Relaxed structures: MoMn2Ga

Films of MoMn2Ga with (110) faces were cut to different thicknesses. Each has the bulk's composition, and bare surfaces. The in-plane lattice was held at the bulk's, and all atoms relaxed.

MoMn2Ga (Fm-3m), spin-polarized, relaxed in PBEsol (GPAW):
{"group": "Fm-3m", "cell": {"a": 5.842}, "sites": [["Ga", "4b", 0, 0, 0.5], ["Mn", "8c", 0.25, 0.25, 0.25], ["Mo", "4a", 0, 0, 0]]}

The (110) surface of MoMn2Ga (Fm-3m), 4.1 Å film, spin-polarized, relaxed in r2SCAN (VASP) (doubtful):
8
Lattice="4.3361 0 0 0 6.1322 0 0 0 15.06" pbc="T T F"
Mn 0 1.622 6.263
Mn 0 4.51 6.263
Ga 2.168 0 6.47
Mo 2.168 3.066 6.788
Mo 0 0 8.272
Ga 0 3.066 8.59
Mn 2.168 1.444 8.797
Mn 2.168 4.688 8.797

The (110) surface of MoMn2Ga (Fm-3m), 4.1 Å film, spin-polarized, relaxed in PBEsol (GPAW) (doubtful):
8
Lattice="4.1312 0 0 0 5.8424 0 0 0 15.06" pbc="T T F"
Ga 2.066 0 6.152
Mo 2.066 2.921 6.487
Mn 0 1.424 6.651
Mn 0 4.419 6.651
Mn 2.066 1.497 8.409
Mn 2.066 4.345 8.409
Mo 0 0 8.573
Ga 0 2.921 8.908

The (110) surface of MoMn2Ga (Fm-3m), 6.2 Å film, spin-polarized, relaxed in r2SCAN (VASP) (doubtful):
12
Lattice="4.3361 0 0 0 6.1322 0 0 0 17.1201" pbc="T T F"
Mn 0 1.577 6.291
Mn 0 4.555 6.291
Ga 2.168 0 6.458
Mo 2.168 3.066 6.503
Mo 0 0 8.56
Mn 2.168 1.582 8.56
Ga 0 3.066 8.56
Mn 2.168 4.55 8.56
Mo 2.168 3.066 10.617
Ga 2.168 0 10.662
Mn 0 1.577 10.829
Mn 0 4.555 10.829

The (110) surface of MoMn2Ga (Fm-3m), 6.2 Å film, spin-polarized, relaxed in PBEsol (GPAW):
12
Lattice="4.1312 0 0 0 5.8424 0 0 0 17.1201" pbc="T T F"
Ga 2.066 0 6.266
Mn 0 1.464 6.531
Mn 0 4.378 6.531
Mo 2.066 2.921 6.566
Mo 0 0 8.56
Mn 2.066 1.45 8.56
Ga 0 2.921 8.56
Mn 2.066 4.392 8.56
Mn 0 1.464 10.589
Mo 2.066 2.921 10.554
Mn 0 4.378 10.589
Ga 2.066 0 10.854

The (110) surface of MoMn2Ga (Fm-3m), 8.2 Å film, spin-polarized, relaxed in r2SCAN (VASP) (doubtful):
16
Lattice="4.3361 0 0 0 6.1322 0 0 0 19.1801" pbc="T T F"
Mn 0 1.584 6.243
Mn 0 4.548 6.243
Ga 2.168 0 6.379
Mo 2.168 3.066 6.462
Mo 0 0 8.484
Mn 2.168 1.568 8.51
Ga 0 3.066 8.548
Mn 2.168 4.564 8.51
Ga 2.168 0 10.632
Mn 0 1.498 10.67
Mo 2.168 3.066 10.696
Mn 0 4.634 10.67
Mo 0 0 12.718
Ga 0 3.066 12.802
Mn 2.168 1.482 12.937
Mn 2.168 4.65 12.937

The (110) surface of MoMn2Ga (Fm-3m), 8.2 Å film, spin-polarized, relaxed in PBEsol (GPAW):
16
Lattice="4.1312 0 0 0 5.8424 0 0 0 19.1801" pbc="T T F"
Ga 2.066 0 6.269
Mo 2.066 2.921 6.516
Mn 0 1.491 6.571
Mn 0 4.351 6.571
Mn 2.066 1.476 8.488
Mn 2.066 4.367 8.488
Mo 0 0 8.577
Ga 0 2.921 8.641
Ga 2.066 0 10.539
Mo 2.066 2.921 10.603
Mn 0 1.446 10.692
Mn 0 4.397 10.692
Mn 2.066 1.43 12.609
Mn 2.066 4.413 12.609
Mo 0 0 12.664
Ga 0 2.921 12.911
